Relaxed structures: Y3CoTe

In Y3CoTe, a fraction x of the Co atoms was replaced by Ni. Every composition used one cell of 10 atoms with 2 of these sites, and the atoms and the lattice relaxed.

Y6CoNiTe2 (Pm), relaxed in PBEsol:
{"group": "Pm", "cell": {"a": 7.938, "b": 3.9, "c": 8.359, "beta": 106.07}, "sites": [["Co", "1a", 0.9432, 0, 0.4224], ["Ni", "1b", 0.0602, 0.5, 0.5828], ["Te", "1a", 0.3818, 0, 0.2339], ["Te", "1b", 0.6171, 0.5, 0.7655], ["Y", "1a", 0.3163, 0, 0.5899], ["Y", "1a", 0.6977, 0, 0.0709], ["Y", "1a", 0.9268, 0, 0.7482], ["Y", "1b", 0.0687, 0.5, 0.2495], ["Y", "1b", 0.3022, 0.5, 0.9296], ["Y", "1b", 0.6861, 0.5, 0.4072]]}

Y6CoNiTe2 (Pm), relaxed in HSE06:
{"group": "Pm", "cell": {"a": 8.071, "b": 3.953, "c": 8.464, "beta": 105.91}, "sites": [["Co", "1a", 0.9317, 0, 0.4102], ["Ni", "1b", 0.0636, 0.5, 0.5844], ["Te", "1a", 0.3816, 0, 0.2439], ["Te", "1b", 0.6176, 0.5, 0.7591], ["Y", "1a", 0.3132, 0, 0.5975], ["Y", "1a", 0.6938, 0, 0.066], ["Y", "1a", 0.9337, 0, 0.7436], ["Y", "1b", 0.0631, 0.5, 0.2527], ["Y", "1b", 0.3097, 0.5, 0.9403], ["Y", "1b", 0.6919, 0.5, 0.4022]]}

Y6CoNiTe2 (Pm), relaxed in HSE12s:
{"group": "Pm", "cell": {"a": 8.066, "b": 4.0, "c": 8.407, "beta": 105.31}, "sites": [["Co", "1a", 0.9171, 0, 0.3942], ["Ni", "1b", 0.0756, 0.5, 0.5981], ["Te", "1a", 0.3794, 0, 0.2426], ["Te", "1b", 0.6206, 0.5, 0.7604], ["Y", "1a", 0.3162, 0, 0.6009], ["Y", "1a", 0.6925, 0, 0.0656], ["Y", "1a", 0.9339, 0, 0.7338], ["Y", "1b", 0.0616, 0.5, 0.2641], ["Y", "1b", 0.3121, 0.5, 0.9408], ["Y", "1b", 0.691, 0.5, 0.3995]]}

Y3NiTe (P21/m), relaxed in PBEsol:
{"group": "P2_1/m", "cell": {"a": 7.898, "b": 3.918, "c": 8.379, "beta": 105.7}, "sites": [["Ni", "2e", 0.062, 0.75, 0.5838], ["Te", "2e", 0.3807, 0.25, 0.2313], ["Y", "2e", 0.0739, 0.75, 0.2544], ["Y", "2e", 0.3013, 0.75, 0.9295], ["Y", "2e", 0.3191, 0.25, 0.5914]]}

Y3NiTe (P21/m), relaxed in HSE06:
{"group": "P2_1/m", "cell": {"a": 8.064, "b": 3.94, "c": 8.507, "beta": 104.68}, "sites": [["Ni", "2e", 0.0696, 0.75, 0.5941], ["Te", "2e", 0.3834, 0.25, 0.247], ["Y", "2e", 0.0596, 0.75, 0.2518], ["Y", "2e", 0.3104, 0.25, 0.6031], ["Y", "2e", 0.3113, 0.75, 0.9466]]}

Y3NiTe (P21/m), relaxed in HSE12s:
{"group": "P2_1/m", "cell": {"a": 8.053, "b": 3.95, "c": 8.505, "beta": 104.67}, "sites": [["Ni", "2e", 0.07, 0.75, 0.5934], ["Te", "2e", 0.3827, 0.25, 0.2453], ["Y", "2e", 0.0617, 0.75, 0.2545], ["Y", "2e", 0.3105, 0.75, 0.9453], ["Y", "2e", 0.3121, 0.25, 0.6018]]}
